Relaxed structures: TiSn2S4Se2

In TiSn2S4Se2, every Sn atom was replaced by V, Mo or Hf. Each began in the structure of TiSn2S4Se2, and the atoms and the lattice relaxed within its symmetry.

TiSn2S4Se2 (P-3m1), relaxed in rVV10 (our DFT code):
{"group": "P-3m1", "cell": {"a": 3.713, "c": 17.714}, "sites": [["S", "2d", "1/3", "2/3", 0.0737], ["S", "2d", "1/3", "2/3", 0.7658], ["Se", "2d", "1/3", "2/3", 0.4137], ["Sn", "2c", 0, 0, 0.3192], ["Ti", "1a", 0, 0, 0]]}

TiSn2S4Se2 (P-3m1), relaxed in vdW-DF3-opt1 (Quantum ESPRESSO):
{"group": "P-3m1", "cell": {"a": 3.643, "c": 17.548}, "sites": [["S", "2d", "1/3", "2/3", 0.0743], ["S", "2d", "1/3", "2/3", 0.7663], ["Se", "2d", "1/3", "2/3", 0.4133], ["Sn", "2c", 0, 0, 0.319], ["Ti", "1a", 0, 0, 0]]}

TiSn2S4Se2 (P-3m1), relaxed in r2SCAN+rVV10 (our DFT code):
{"group": "P-3m1", "cell": {"a": 3.646, "c": 17.952}, "sites": [["S", "2d", "1/3", "2/3", 0.0728], ["S", "2d", "1/3", "2/3", 0.7622], ["Se", "2d", "1/3", "2/3", 0.4107], ["Sn", "2c", 0, 0, 0.32], ["Ti", "1a", 0, 0, 0]]}

TiV2S4Se2 (P-3m1), spin-polarized, relaxed in r2SCAN+rVV10 (our DFT code):
{"group": "P-3m1", "cell": {"a": 3.36, "c": 17.667}, "sites": [["S", "2d", "1/3", "2/3", 0.0807], ["S", "2d", "1/3", "2/3", 0.7554], ["Se", "2d", "1/3", "2/3", 0.4102], ["Ti", "1a", 0, 0, 0], ["V", "2c", 0, 0, 0.3199]]}

TiMo2S4Se2 (P-3m1), unstable to distortion according to a learned potential, relaxed in r2SCAN+rVV10 (our DFT code):
{"group": "P-3m1", "cell": {"a": 3.317, "c": 18.091}, "sites": [["Mo", "2c", 0, 0, 0.3183], ["S", "2d", "1/3", "2/3", 0.0799], ["S", "2d", "1/3", "2/3", 0.7632], ["Se", "2d", "1/3", "2/3", 0.412], ["Ti", "1a", 0, 0, 0]]}

TiHf2S4Se2 (P-3m1), relaxed in rVV10 (our DFT code):
{"group": "P-3m1", "cell": {"a": 3.644, "c": 17.759}, "sites": [["Hf", "2c", 0, 0, 0.32], ["S", "2d", "1/3", "2/3", 0.0753], ["S", "2d", "1/3", "2/3", 0.7609], ["Se", "2d", "1/3", "2/3", 0.4144], ["Ti", "1a", 0, 0, 0]]}

TiHf2S4Se2 (P-3m1), relaxed in vdW-DF3-opt1 (Quantum ESPRESSO):
{"group": "P-3m1", "cell": {"a": 3.583, "c": 17.561}, "sites": [["Hf", "2c", 0, 0, 0.3204], ["S", "2d", "1/3", "2/3", 0.0759], ["S", "2d", "1/3", "2/3", 0.7616], ["Se", "2d", "1/3", "2/3", 0.4151], ["Ti", "1a", 0, 0, 0]]}

TiHf2S4Se2 (P-3m1), relaxed in r2SCAN+rVV10 (our DFT code):
{"group": "P-3m1", "cell": {"a": 3.608, "c": 17.803}, "sites": [["Hf", "2c", 0, 0, 0.321], ["S", "2d", "1/3", "2/3", 0.0743], ["S", "2d", "1/3", "2/3", 0.759], ["Se", "2d", "1/3", "2/3", 0.4131], ["Ti", "1a", 0, 0, 0]]}

TiV2S4Se2 (P-3m1), held on the lattice of TiSn2S4Se2, spin-polarized, relaxed in rVV10 (our DFT code):
{"group": "P-3m1", "cell": {"a": 3.714, "c": 17.71}, "sites": [["S", "2d", "1/3", "2/3", 0.0744], ["S", "2d", "1/3", "2/3", 0.736], ["Se", "2d", "1/3", "2/3", 0.4161], ["Ti", "1a", 0, 0, 0], ["V", "2c", 0, 0, 0.329]]}

TiV2S4Se2 (P-3m1), held on the lattice of TiSn2S4Se2, spin-polarized, relaxed in r2SCAN+rVV10 (our DFT code):
{"group": "P-3m1", "cell": {"a": 3.646, "c": 17.948}, "sites": [["S", "2d", "1/3", "2/3", 0.0733], ["S", "2d", "1/3", "2/3", 0.7338], ["Se", "2d", "1/3", "2/3", 0.416], ["Ti", "1a", 0, 0, 0], ["V", "2c", 0, 0, 0.3307]]}
